Crystal record: ScMnSnN (P-6m2)

ScMnSnN was built from ScTiSnN (P-6m2) by replacing Ti by Mn.

The geometry is from r2SCAN (VASP, 520 eV cutoff) under symmetry constraints. Values from PBEsol (VASP) and the machine-learned potential MACE-MPA-0 follow a separate relaxation.

Computing times, on virtual CPUs of a shared AMD EPYC server
Method | k-points | One run
r2SCAN (VASP) | 14×14×3 | not given
PBEsol (VASP) | 14×14×3 | not given
HSE06 (VASP) | 8×8×2 | not given
MACE-MPA-0 | n/a | under 1 s on 1 CPU
PBEsol+DMFT (w2dynamics) | 14×14×4 | 8.3 min on 8 CPUs
One run is the wall time to compute the 8-atom cell from scratch, at fixed geometry with those k-points, plus any analysis of its bands, orbitals and charges, which differs between methods. DMFT's k-points and times are for primitive cells, which can have fewer atoms, and one run covers its bands and all the iterations of its loop.

r2SCAN tends to overstate a metal's moments. The formation energy's elemental references include antiferromagnetic fcc Mn. The density of states is a broadened average over interpolated bands, and can be 20% or more from the value at the Fermi level itself. The spins were started parallel, and another order may lie lower.

The crystal is hexagonal, P-6m2 (No. 187), with a = 3.266 Å, c = 13.944 Å. Its sites are N 2h (1/3, 2/3, 0.2463); Sc 2i (2/3, 1/3, 0.3217); Mn 2g (0, 0, 0.1615); Sn 1e (2/3, 1/3, 0), 1b (0, 0, 1/2).

Property | Method and value
Formation energy (eV/atom) | r2SCAN gives −0.887, PBEsol gives −0.770, MACE-MPA-0 gives −0.703
Spin moment per atom (μB) | r2SCAN gives 1.02, PBEsol gives 0.76
Volume per atom (Å³) | r2SCAN gives 16.10, PBEsol gives 14.73, MACE-MPA-0 gives 16.19
Bulk modulus (GPa) | MACE-MPA-0 gives 76
Density of states at E_F (states/eV per atom) | r2SCAN gives 0.29, PBEsol gives 0.47

It has no band gap in r2SCAN, and the states at the Fermi level are mainly Mn d and Sc d. Dynamical mean-field theory (PBEsol+DMFT in w2dynamics; U = 6.8 eV and J = 0.76 eV on Mn d; a static U of 6 eV on N p) describes the paramagnet at 600 K. Such results depend on U and J, and some true Mott insulators stay metals. The paramagnet is a bad metal, in which d electrons of Mn scatter too strongly to form quasiparticles, so it has no mass enhancement. It has unscreened d moments of up to 3.8 μB.

At 0 K, MACE-MPA-0 finds no imaginary vibration in a supercell of 32 atoms.